Triclinic SnGe4CSi14 from first principles

SnGe4CSi14 was built from Ge3Si7 (Imm2; itself made from Si by substitution) by replacing 33.3% of the Ge by C in an ordered pattern, then replacing 50% of the C by Sn in an ordered pattern.

Structure relaxed by r2SCAN in our DFT code. Also run on that structure: the hybrid HSE06 (our DFT code).

Computing times, on virtual CPUs of a shared Intel Xeon (Granite Rapids) server
Method | k-points | One run
r2SCAN (our DFT code) | 3×4×2 | 4.6 min on 1 CPU
r2SCAN (VASP) | 3×4×2 | not given
r2SCAN+SOC (our DFT code) | 3×4×2 | 7.6 min on 4 CPUs
HSE06 (our DFT code) | 2×2×1 | 3.3 min on 1 CPU
One run is the wall time to compute the 20-atom cell from scratch, at fixed geometry with those k-points, plus any analysis of its bands, orbitals and charges, which differs between methods.

The HSE06 k-mesh misses a band edge, which was reached by a step of 0.26 eV along the r2SCAN bands. The formation energy's elemental references include diamond-cubic C.

Band gap (eV): r2SCAN gives 0.53, HSE06 gives 0.93
Formation energy (eV/atom): r2SCAN gives 0.097
Volume per atom (Å³): r2SCAN gives 19.93

In r2SCAN the gap is indirect; the valence edge is mainly Si p and Ge p. PBEsol in the program GPAW disagrees on the band gap, giving 0.25 eV. The tight-binding model GFN1-xTB disagrees on the volume per atom, giving 21.37 Å³.

At 0 K, PBE in our DFT code finds no imaginary vibration at the zone centre. In r2SCAN it is unstable against its elements.

The crystal is triclinic, P1 (No. 1), with a = 6.622 Å, b = 6.627 Å, c = 10.156 Å, α = 83.9°, β = 71.0°, γ = 71.1°. Its sites are Si (0.974, 0.380, 0.8163), (0.482, 0.866, 0.7652), (0.354, 0.252, 0.7877), (0.855, 0.747, 0.7943), (0.131, 0.840, 0.6021), (0.538, 0.435, 0.6021), (0.185, 0.375, 0.3839), (0.643, 0.862, 0.4345), (0.275, 0.875, 0.1922), (0.774, 0.372, 0.2065), (0.152, 0.247, 0.1922), (0.639, 0.748, 0.2172), (0.749, 0.253, 0.0085), (0.261, 0.753, 0.9835); Sn (0.944, 0.247, 0.6019); C (0.450, 0.752, 0.6014); Ge (0.544, 0.250, 0.4101), (0.048, 0.748, 0.4033), (0.382, 0.371, 0.9915), (0.868, 0.875, 0.0058).